Relaxed structures: Zr3Si3N8

One point defect at a time was put into Zr3Si3N8: N vacancy (next to 3 Si); Si vacancy; N interstitial. The perfect cell has 28 atoms. Its lattice was held, and the atoms relaxed.

A neutral Si vacancy in Zr3Si3N8 (R3), 28-atom cell, relaxed in r2SCAN (VASP):
27
Lattice="4.6212 2.668 -4.4779 -4.6212 2.668 -4.4779 0 5.3361 4.4779" pbc="T T T"
N 0.159 5.359 -8.069
N 0.588 5.994 -5.325
Zr 1.524 3.841 -5.225
N 1.848 6.005 -5.24
Zr -1.579 4.578 -5.124
Zr -0.527 7.972 -5.109
N -0.316 3.127 -4.739
Si 3.072 2.23 -3.595
N 0.772 7.874 -3.355
N -2.565 4.731 -3.188
Zr -0.051 1.93 -3.055
N 1.922 3.438 -3.108
Zr -2.962 7.142 -2.94
Zr 2.791 7.158 -2.853
N 4.061 5.391 -2.743
N -2.032 1.587 -2.6
N -1.942 8.905 -2.639
N -0.252 4.662 -1.829
Si -1.87 4.842 -1.627
Si 1.134 3.839 -1.533
N -2.712 6.27 -0.962
N 0.695 2.193 -0.94
N 2.774 7.261 -0.794
N 2.43 4.173 -0.453
Si 0.448 1.771 0.736
Si -3.213 6.741 0.685
N -0.059 5.315 1.006

A neutral N interstitial in Zr3Si3N8 (R3), 28-atom cell, spin-polarized, relaxed in r2SCAN (VASP):
{"group": "R3", "cell": {"a": 9.242, "c": 13.434}, "sites": [["N", "3a", 0, 0, 0.2447], ["N", "3a", 0, 0, 0.4535], ["N", "3a", 0, 0, 0.6542], ["N", "3a", 0, 0, 0.7696], ["N", "3a", 0, 0, 0.9599], ["N", "9b", 0.0007, 0.5474, 0.529], ["N", "9b", 0.0037, 0.5452, 0.0285], ["N", "9b", 0.0213, 0.4386, 0.2274], ["N", "9b", 0.0273, 0.4445, 0.729], ["Si", "9b", 0.0531, 0.2165, 0.4428], ["Si", "9b", 0.0562, 0.2165, 0.9423], ["Zr", "9b", 0.0923, 0.5535, 0.8819], ["Zr", "9b", 0.0936, 0.5541, 0.378]]}

A neutral N interstitial in Zr3Si3N8 (R3), 28-atom cell, spin-polarized, relaxed in PBEsol (VASP) (doubtful):
{"group": "R3", "cell": {"a": 9.186, "c": 13.403}, "sites": [["N", "3a", 0, 0, 0.2544], ["N", "3a", 0, 0, 0.4556], ["N", "3a", 0, 0, 0.6557], ["N", "3a", 0, 0, 0.7706], ["N", "3a", 0, 0, 0.9599], ["N", "9b", 0.0008, 0.5441, 0.0272], ["N", "9b", 0.0214, 0.4399, 0.2272], ["N", "9b", 0.0263, 0.4451, 0.7284], ["N", "9b", 0.1254, 0.7852, 0.8604], ["Si", "9b", 0.0543, 0.2163, 0.4424], ["Si", "9b", 0.0584, 0.2174, 0.9412], ["Zr", "9b", 0.092, 0.5502, 0.3782], ["Zr", "9b", 0.0939, 0.5484, 0.8826]]}
